Relaxed structures: ScGaAl2N4

The Al and Ga atoms of ScGaAl2N4 were arranged in different patterns on the sites that they share. All patterns used one cell of 16 atoms with 6 of these sites, and the atoms and the lattice relaxed.

ScGaAl2N4 (P3m1), P3m1 order with 20% unlike pairs, relaxed in PBEsol (ABINIT):
{"group": "P3m1", "cell": {"a": 3.218, "c": 10.333}, "sites": [["Al", "1b", "1/3", "2/3", 0.0032], ["Al", "1c", "2/3", "1/3", 0.2396], ["Ga", "1c", "2/3", "1/3", 0.7608], ["N", "1b", "1/3", "2/3", 0.1875], ["N", "1b", "1/3", "2/3", 0.7008], ["N", "1c", "2/3", "1/3", 0.422], ["N", "1c", "2/3", "1/3", 0.9518], ["Sc", "1b", "1/3", "2/3", 0.4943]]}

ScGaAl2N4 (P3m1), P3m1 order with 20% unlike pairs, relaxed in AM05 (VASP):
{"group": "P3m1", "cell": {"a": 3.219, "c": 10.338}, "sites": [["Al", "1a", 0, 0, 0.7608], ["Al", "1c", "2/3", "1/3", 0.9969], ["Ga", "1a", 0, 0, 0.2388], ["N", "1a", 0, 0, 0.0483], ["N", "1a", 0, 0, 0.5785], ["N", "1c", "2/3", "1/3", 0.2985], ["N", "1c", "2/3", "1/3", 0.8128], ["Sc", "1c", "2/3", "1/3", 0.5055]]}

ScGaAl2N4 (P3m1), P3m1 order with 40% unlike pairs, relaxed in PBEsol (ABINIT):
{"group": "P3m1", "cell": {"a": 3.214, "c": 10.365}, "sites": [["Al", "1c", "2/3", "1/3", 0.2423], ["Al", "1c", "2/3", "1/3", 0.757], ["Ga", "1a", 0, 0, 0.9989], ["N", "1a", 0, 0, 0.2967], ["N", "1a", 0, 0, 0.8088], ["N", "1c", "2/3", "1/3", 0.0585], ["N", "1c", "2/3", "1/3", 0.5752], ["Sc", "1a", 0, 0, 0.5026]]}

ScGaAl2N4 (P3m1), P3m1 order with 40% unlike pairs, relaxed in AM05 (VASP):
{"group": "P3m1", "cell": {"a": 3.214, "c": 10.371}, "sites": [["Al", "1c", "2/3", "1/3", 0.2418], ["Al", "1c", "2/3", "1/3", 0.7574], ["Ga", "1b", "1/3", "2/3", 0.9989], ["N", "1b", "1/3", "2/3", 0.2962], ["N", "1b", "1/3", "2/3", 0.8092], ["N", "1c", "2/3", "1/3", 0.0581], ["N", "1c", "2/3", "1/3", 0.5758], ["Sc", "1b", "1/3", "2/3", 0.5025]]}

ScGaAl2N4 (P3m1), P3m1 order with 30% unlike pairs, relaxed in PBEsol (ABINIT):
{"group": "P3m1", "cell": {"a": 3.215, "c": 20.725}, "sites": [["Al", "1a", 0, 0, 0.1203], ["Al", "1a", 0, 0, 0.3776], ["Al", "1a", 0, 0, 0.6202], ["Al", "1c", "2/3", "1/3", 0.0026], ["Ga", "1a", 0, 0, 0.8808], ["Ga", "1c", "2/3", "1/3", 0.4986], ["N", "1a", 0, 0, 0.0286], ["N", "1a", 0, 0, 0.2867], ["N", "1a", 0, 0, 0.5282], ["N", "1a", 0, 0, 0.7868], ["N", "1c", "2/3", "1/3", 0.1474], ["N", "1c", "2/3", "1/3", 0.4034], ["N", "1c", "2/3", "1/3", 0.6473], ["N", "1c", "2/3", "1/3", 0.9105], ["Sc", "1c", "2/3", "1/3", 0.2504], ["Sc", "1c", "2/3", "1/3", 0.7504]]}

ScGaAl2N4 (P3m1), P3m1 order with 30% unlike pairs, relaxed in AM05 (VASP):
{"group": "P3m1", "cell": {"a": 3.215, "c": 20.736}, "sites": [["Al", "1a", 0, 0, 0.1201], ["Al", "1a", 0, 0, 0.3779], ["Al", "1a", 0, 0, 0.62], ["Al", "1c", "2/3", "1/3", 0.0025], ["Ga", "1a", 0, 0, 0.881], ["Ga", "1c", "2/3", "1/3", 0.4986], ["N", "1a", 0, 0, 0.0285], ["N", "1a", 0, 0, 0.2869], ["N", "1a", 0, 0, 0.5281], ["N", "1a", 0, 0, 0.7872], ["N", "1c", "2/3", "1/3", 0.1472], ["N", "1c", "2/3", "1/3", 0.4036], ["N", "1c", "2/3", "1/3", 0.6471], ["N", "1c", "2/3", "1/3", 0.9105], ["Sc", "1c", "2/3", "1/3", 0.2504], ["Sc", "1c", "2/3", "1/3", 0.7504]]}
